Crystal record: HfZr2VSe8 (C2/m)

The starting structure is that of HfSe2 (P-3m1), with 1/2 of the Hf replaced by Zr and 1/4 of the Hf replaced by V in one ordered arrangement.

How was it computed?
We optimised the atoms and lattice with plane-wave PBE+D3(BJ) in GPAW, keeping the symmetry.

Computing times, on virtual CPUs of a shared server
Method | k-points | One run
PBE+D3(BJ) (GPAW) | 6×6×6 | 5.3 min on 8 CPUs
One run is the wall time to compute the 12-atom cell from scratch, at fixed geometry with those k-points, plus any analysis of its bands, orbitals and charges, which differs between methods.

The density of states is a broadened average over interpolated bands, and can be 20% or more from the value at the Fermi level itself. The spins were started parallel, and another order may lie lower.

Where are the atoms?
{"space_group": "C2/m (No. 12)", "abc_angstrom": [11.948, 7.279, 6.284], "angles": [90, 90.04, 90], "sites": [["V", "2c", 0, 0, 0.5], ["Se", "4i", 0.1339, 0, 0.1818], ["Se", "8j", 0.3684, 0.2604, 0.3421], ["Se", "4i", 0.6362, 0, 0.167], ["Zr", "4g", 0, 0.2451, 0], ["Hf", "2d", 0, 0.5, 0.5]]}

What does the calculation predict?
Formation energy (eV/atom): PBE+D3(BJ) gives −1.138
Spin moment per atom (μB): PBE+D3(BJ) gives 0.10
Volume per atom (Å³): PBE+D3(BJ) gives 22.77
Density of states within 0.4 eV of E_F (states/eV per atom): PBE+D3(BJ) gives 0.39

It has no band gap in PBE+D3(BJ), and the states at the Fermi level are mainly V d and Se p.